Computed properties of La2CuSi (Fm-3m)

This crystal was derived from La2AgSi (Fm-3m) by replacing Ag by Cu.

We optimised the atoms and lattice with plane-wave r2SCAN in our DFT code, keeping the symmetry. For comparison we relaxed it with PBEsol (our DFT code).

Computing times, on virtual CPUs of a shared AMD EPYC server
Method | k-points | One run
r2SCAN (our DFT code) | 8×8×8 | 23 s on 1 CPU
PBEsol (our DFT code) | 8×8×8 | 16 s on 1 CPU
MS0 (VASP) | 8×8×8 | not given
r2SCAN+D3(BJ) (VASP) | 8×8×8 | not given
HSE06 (our DFT code) | 7×7×7 | 44 s on 2 CPUs
One run is the wall time to compute the 4-atom cell from scratch, at fixed geometry with those k-points, plus any analysis of its bands, orbitals and charges, which differs between methods.

A machine-learned potential finds that this structure, once disturbed, distorts and gains at least 17 meV per atom. The plasma energy is the unscreened one, from the bands' slopes on the Fermi surface, which was sampled on a fine grid of its own, and not on the k-mesh. It is not the plasmon's energy, which is shifted by transitions between bands. Among metals that have been measured, Drude fits to optical data mostly come within 10% of such values for simple and noble metals. They are up to about 40% lower for transition metals and their compounds, and lower still for strongly correlated ones. The product ρλ of resistivity and mean free path follows from the Fermi surface alone, which was sampled on a fine grid of its own, and not on the k-mesh. It assumes one mean free path λ for all electrons, and gives neither ρ nor λ by itself. The smaller it is, the less resistivity a thin film's or wire's surfaces add. As a guide to real films it is rough: among metals that have been measured, fits to resistivity against thickness match it for some, and are larger for most, at times tenfold.

{"space_group": "Fm-3m (No. 225)", "abc_angstrom": [7.376, 7.376, 7.376], "angles": [90, 90, 90], "sites": [["Si", "4b", 0, 0, 0.5], ["Cu", "4a", 0, 0, 0], ["La", "8c", 0.25, 0.25, 0.25]]}

At 0 K, PBEsol finds no imaginary vibration at the zone centre, though the machine-learned potential MACE-MPA-0 finds a vibration that is very soft or unstable.

Property | r2SCAN | PBEsol
Formation energy (eV/atom) | −0.395 | −0.362
Volume per atom (Å³) | 25.08 | 23.84
Drude plasma energy (mean over directions), in eV | 3.12 | 3.21
Resistivity times mean free path, ρλ (mean over directions), in 10⁻¹⁶ Ω m² | 19.7 | 17.4

It has no band gap in r2SCAN, and the states at the Fermi level are mainly La d. It has none in HSE06 either.